CaLa2InO (P4/mmm)

The starting structure is a calculated one from the Alexandria database (agm001614635).

We optimised the atoms and lattice with plane-wave r2SCAN in our DFT code, keeping the symmetry. For comparison we relaxed it with the hybrid HSE06 (our DFT code).

Computing times, on virtual CPUs of a shared AMD EPYC server
Method | k-points | One run
r2SCAN (our DFT code) | 8×8×8 | 43 s on 1 CPU
MS2 (VASP) | 8×8×8 | not given
MS0 (VASP) | 8×8×8 | not given
HSE06 (our DFT code) | 7×7×7 | 40 s on 4 CPUs
HSE12s (our DFT code) | 7×7×7 | 42 s on 4 CPUs
One run is the wall time to compute the 5-atom cell from scratch, at fixed geometry with those k-points, plus any analysis of its bands, orbitals and charges, which differs between methods.

The plasma energy is the unscreened one, from the bands' slopes on the Fermi surface, which was sampled on a fine grid of its own, and not on the k-mesh. It is not the plasmon's energy, which is shifted by transitions between bands. Among metals that have been measured, Drude fits to optical data mostly come within 10% of such values for simple and noble metals. They are up to about 40% lower for transition metals and their compounds, and lower still for strongly correlated ones. The mean over directions is a root mean square. The resistivity is only the part that phonons cause in a perfect, ordered crystal, by the Boltzmann equation with harmonic phonons and no thermal expansion. In tests, half of 74 compounds measured 1.1 to 2 times r2SCAN's value, or 1.2 to 2.1 times PBEsol's, in part from their defects. A quarter measured more, carbides often several times as much, and a few about a third less than was computed. Oxides are less sure: in IrO₂, both functionals give only about a quarter of a clean crystal's value. The mean over directions is the inverse of the mean conductivity, and is near a polycrystal's value. HSE06 tends to make a metal's bands too wide and its moments too large, so a GGA is often nearer to measurement.

The crystal is tetragonal (P4/mmm). Its primitive cell in JSON:
{"lattice_angstrom": [[5.0869, 0.0, 0.0], [0.0, 5.0869, 0.0], [0.0, 0.0, 4.8967]], "species": ["O", "Ca", "In", "La", "La"], "fractional": [[0.0, 0.0, 0.5], [0.0, 0.0, 0.0], [0.5, 0.5, 0.0], [0.0, 0.5, 0.5], [0.5, 0.0, 0.5]]}

Method | Formation energy (eV/atom) | Volume per atom (Å³) | Resistivity from phonons at 300 K (mean over directions), in μΩ cm | Drude plasma energy (mean over directions), in eV
r2SCAN | −1.581 | 25.34 | 36.8 | 2.94
HSE06 | −1.487 | 25.34 | n/a | n/a

It has no band gap in r2SCAN, and the states at the Fermi level are mainly La d. It has none in HSE06 or HSE12s either.

At 0 K, r2SCAN finds no imaginary vibration in a supercell of 60 atoms.